Relaxed structures: Mg3Ga2Al

The outermost plane of Mg on both faces of a (010) film of Mg3Ga2Al was replaced by Ag, Cd or In. The film has 12 atoms in its cell. They relaxed, at the in-plane lattice that an earlier step gave it.

A (010) film of Mg3Ga2Al, about 7 Å thick ({001} on the underlying tetragonal axes), relaxed in PBEsol:
12
Lattice="5.8461 0 0 0 5.6732 0 0 0 18.0647" pbc="T T F"
Mg 0 1.407 6.667
Mg 2.923 4.266 6.667
Ga 2.923 1.35 7.067
Ga 0 4.323 7.067
Al 1.462 0 9.032
Al 4.385 0 9.032
Mg 1.462 2.837 9.032
Mg 4.385 2.837 9.032
Ga 0 1.35 10.997
Ga 2.923 4.323 10.997
Mg 2.923 1.407 11.397
Mg 0 4.266 11.397

A (010) film of Mg3Ga2Al, about 7 Å thick ({001} on the underlying tetragonal axes), relaxed in r2SCAN:
12
Lattice="5.8461 0 0 0 5.6732 0 0 0 18.0647" pbc="T T F"
Mg 0 1.391 6.69
Mg 2.923 4.282 6.69
Ga 2.923 1.36 7.069
Ga 0 4.314 7.069
Al 1.462 0 9.032
Al 4.385 0 9.032
Mg 1.462 2.837 9.032
Mg 4.385 2.837 9.032
Ga 0 1.36 10.996
Ga 2.923 4.314 10.996
Mg 2.923 1.391 11.375
Mg 0 4.282 11.375

A (010) film of Mg3Ga2Al, about 7 Å thick ({001} on the underlying tetragonal axes), with Ag for the outermost Mg, relaxed in PBEsol:
12
Lattice="5.8461 0 0 0 5.6732 0 0 0 17.7303" pbc="T T F"
Ga 2.923 1.483 6.74
Ga 0 4.19 6.74
Ag 0 1.331 7.03
Ag 2.923 4.342 7.03
Al 1.462 0 8.865
Al 4.385 0 8.865
Mg 1.462 2.837 8.865
Mg 4.385 2.837 8.865
Ag 2.923 1.331 10.7
Ag 0 4.342 10.7
Ga 0 1.483 10.991
Ga 2.923 4.19 10.991

A (010) film of Mg3Ga2Al, about 7 Å thick ({001} on the underlying tetragonal axes), with Ag for the outermost Mg, relaxed in r2SCAN:
12
Lattice="5.8461 0 0 0 5.6732 0 0 0 17.7303" pbc="T T F"
Ga 2.923 1.461 6.792
Ga 0 4.212 6.792
Ag 0 1.35 6.989
Ag 2.923 4.324 6.989
Al 1.462 0 8.865
Al 4.385 0 8.865
Mg 1.462 2.837 8.865
Mg 4.385 2.837 8.865
Ag 2.923 1.35 10.742
Ag 0 4.324 10.742
Ga 0 1.461 10.938
Ga 2.923 4.212 10.938

A (010) film of Mg3Ga2Al, about 7 Å thick ({001} on the underlying tetragonal axes), with Cd for the outermost Mg, relaxed in PBEsol:
12
Lattice="5.8461 0 0 0 5.6732 0 0 0 17.7303" pbc="T T F"
Cd 0 1.512 6.534
Cd 2.923 4.161 6.534
Ga 2.923 1.281 6.826
Ga 0 4.392 6.826
Al 1.462 0 8.865
Al 4.385 0 8.865
Mg 1.462 2.837 8.865
Mg 4.385 2.837 8.865
Ga 0 1.281 10.905
Ga 2.923 4.392 10.905
Cd 2.923 1.512 11.196
Cd 0 4.161 11.196

A (010) film of Mg3Ga2Al, about 7 Å thick ({001} on the underlying tetragonal axes), with Cd for the outermost Mg, relaxed in r2SCAN:
12
Lattice="5.8461 0 0 0 5.6732 0 0 0 17.7303" pbc="T T F"
Cd 0 1.506 6.51
Cd 2.923 4.167 6.51
Ga 2.923 1.284 6.86
Ga 0 4.39 6.86
Al 1.462 0 8.865
Al 4.385 0 8.865
Mg 1.462 2.837 8.865
Mg 4.385 2.837 8.865
Ga 0 1.284 10.871
Ga 2.923 4.39 10.871
Cd 2.923 1.506 11.221
Cd 0 4.167 11.221

A (010) film of Mg3Ga2Al, about 7 Å thick ({001} on the underlying tetragonal axes), with In for the outermost Mg, relaxed in PBEsol:
12
Lattice="5.8461 0 0 0 5.6732 0 0 0 17.7303" pbc="T T F"
In 0 1.454 6.371
In 2.923 4.219 6.371
Ga 2.923 1.327 6.862
Ga 0 4.347 6.862
Al 1.462 0 8.865
Al 4.385 0 8.865
Mg 1.462 2.837 8.865
Mg 4.385 2.837 8.865
Ga 0 1.327 10.868
Ga 2.923 4.347 10.868
In 2.923 1.454 11.359
In 0 4.219 11.359

A (010) film of Mg3Ga2Al, about 7 Å thick ({001} on the underlying tetragonal axes), with In for the outermost Mg, relaxed in r2SCAN:
12
Lattice="5.8461 0 0 0 5.6732 0 0 0 17.7303" pbc="T T F"
In 0 1.436 6.361
In 2.923 4.237 6.361
Ga 2.923 1.335 6.884
Ga 0 4.338 6.884
Al 1.462 0 8.865
Al 4.385 0 8.865
Mg 1.462 2.837 8.865
Mg 4.385 2.837 8.865
Ga 0 1.335 10.847
Ga 2.923 4.338 10.847
In 2.923 1.436 11.369
In 0 4.237 11.369
